Relaxed structures: HfN

One point defect at a time was put into HfN: Hf vacancy; B interstitial. The perfect cell has 54 atoms. Its lattice was held, and the atoms relaxed.

A neutral Hf vacancy in HfN (Fm-3m), 54-atom cell, relaxed in r2SCAN (VASP):
{"group": "Fm-3m", "cell": {"a": 13.534}, "sites": [["Hf", "24e", 0, 0, 0.3378], ["Hf", "32f", 0.166, 0.166, 0.334], ["Hf", "48h", 0, 0.1626, 0.1626], ["N", "4b", 0, 0, 0.5], ["N", "24e", 0, 0, 0.1728], ["N", "32f", 0.1671, 0.1671, 0.1671], ["N", "48i", 0, 0.1681, 0.3319]]}

A neutral Hf vacancy in HfN (Fm-3m), 54-atom cell, relaxed in PBEsol (VASP):
{"group": "Fm-3m", "cell": {"a": 13.471}, "sites": [["Hf", "24e", 0, 0, 0.337], ["Hf", "32f", 0.1665, 0.1665, 0.3335], ["Hf", "48h", 0, 0.1631, 0.1631], ["N", "4b", 0, 0, 0.5], ["N", "24e", 0, 0, 0.172], ["N", "32f", 0.1667, 0.1667, 0.1667], ["N", "48i", 0, 0.1676, 0.3324]]}

A neutral B interstitial in HfN (Fm-3m), 54-atom cell, relaxed in r2SCAN (VASP):
{"group": "R3m", "cell": {"a": 9.57, "c": 23.442}, "sites": [["B", "3a", 0, 0, 0.8314], ["Hf", "3a", 0, 0, 0.3348], ["Hf", "3a", 0, 0, 0.6776], ["Hf", "3a", 0, 0, 0.9999], ["Hf", "9b", 0.1102, 0.2205, 0.2237], ["Hf", "9b", 0.1104, 0.2208, 0.8898], ["Hf", "9b", 0.1108, 0.2216, 0.5583], ["Hf", "9b", 0.2132, 0.4265, 0.4467], ["Hf", "9b", 0.222, 0.4441, 0.7795], ["Hf", "9b", 0.222, 0.4441, 0.1113], ["Hf", "18c", 0.0031, 0.3356, 0.0002], ["N", "3a", 0, 0, 0.1669], ["N", "3a", 0, 0, 0.5016], ["N", "3a", 0, 0, 0.768], ["N", "9b", 0.0823, 0.5412, 0.3862], ["N", "9b", 0.109, 0.218, 0.3897], ["N", "9b", 0.1101, 0.2201, 0.0566], ["N", "9b", 0.216, 0.108, 0.614], ["N", "9b", 0.221, 0.1105, 0.2786], ["N", "9b", 0.2213, 0.4425, 0.6129], ["N", "18c", 0.0059, 0.3346, 0.1684]]}

A neutral B interstitial in HfN (Fm-3m), 54-atom cell, relaxed in PBEsol (VASP):
{"group": "R3m", "cell": {"a": 9.526, "c": 23.333}, "sites": [["B", "3a", 0, 0, 0.8313], ["Hf", "3a", 0, 0, 0.0003], ["Hf", "3a", 0, 0, 0.3344], ["Hf", "3a", 0, 0, 0.6772], ["Hf", "9b", 0.1104, 0.2208, 0.5582], ["Hf", "9b", 0.1107, 0.2215, 0.2235], ["Hf", "9b", 0.1109, 0.5555, 0.5569], ["Hf", "9b", 0.2125, 0.425, 0.4463], ["Hf", "9b", 0.2219, 0.1109, 0.1128], ["Hf", "9b", 0.2221, 0.4441, 0.1116], ["Hf", "18c", 0.0026, 0.3344, 0.0002], ["N", "3a", 0, 0, 0.1674], ["N", "3a", 0, 0, 0.5014], ["N", "3a", 0, 0, 0.7683], ["N", "9b", 0.0845, 0.5423, 0.3867], ["N", "9b", 0.1087, 0.2173, 0.3892], ["N", "9b", 0.1104, 0.2208, 0.0566], ["N", "9b", 0.2168, 0.1084, 0.6142], ["N", "9b", 0.2203, 0.1101, 0.2786], ["N", "9b", 0.2215, 0.4431, 0.6125], ["N", "18c", 0.0049, 0.3344, 0.1684]]}
